Crystal record: Zr3TiSe8 (Imm2)

This crystal was modelled from Zr3TiO8 (Cmmm; itself made from ZrO2 by substitution) by replacing O by Se, then rearranging the Ti and Zr atoms into a pattern of space group Imm2.

Method
VASP relaxed the cell in HSE06, with PBE PAW potentials (Ti_sv, Se, Zr_sv), a 450 eV cutoff, Gaussian smearing of 0.02 eV, 25% exact exchange screened at 0.2 1/Å, and energies, forces and stresses corrected to twice the k-points along each axis by r2SCAN's change. A copy was also relaxed with r2SCAN (VASP).

Computing times, on virtual CPUs of a shared Intel Xeon server
Method | k-points | One run
HSE06 (VASP) | 2×2×2 | 36 min on 16 CPUs
r2SCAN (VASP) | 3×3×3 | 5.6 min on 8 CPUs
One run is the wall time to compute the 24-atom cell from scratch, at fixed geometry with those k-points, plus any analysis of its bands, orbitals and charges, which differs between methods. Semilocal runs correct the energies, forces and stresses of HSE06 (VASP) for a coarse k-mesh, and a single run's time leaves them out.

A machine-learned potential finds that this structure, once disturbed, distorts and gains at least 16 meV per atom. The HSE06 k-mesh is coarse, which can put its gap about 0.1 eV off.

Structure
data_Zr3TiSe8
_symmetry_space_group_name_H-M 'Imm2'
_symmetry_Int_Tables_number 44
_cell_length_a 9.004
_cell_length_b 9.017
_cell_length_c 15.085
_cell_angle_alpha 90
_cell_angle_beta 90
_cell_angle_gamma 90
loop_
_atom_site_label
_atom_site_fract_x
_atom_site_fract_y
_atom_site_fract_z
Se1 0 0.302 0.0073
Se2 0 0.301 0.4985
Se3 0.2032 0 0.6265
Se4 0.195 0 0.1176
Se5 0 0.305 0.2427
Se6 0 0.3011 0.7513
Se7 0.1941 0 0.883
Se8 0.1988 0 0.3738
Ti1 0 0 0.0006
Zr1 0 0 0.5025
Ti2 0 0.5 0.1216
Zr2 0.5 0 0.1246
Zr3 0 0 0.247
Zr4 0 0 0.7512
Zr5 0 0.5 0.3711
Zr6 0.5 0 0.3799

Properties
Property | Method and value
Band gap (eV) | HSE06 gives 0.50, r2SCAN gives 0.15
Formation energy (eV/atom) | HSE06 gives −1.310, r2SCAN gives −1.357
Volume per atom (Å³) | HSE06 gives 25.51, r2SCAN gives 25.78

In HSE06 the conduction edge is mainly Zr d and Ti d.

Stability
At 0 K, the machine-learned potential PET-OMat-S finds it unstable against strain.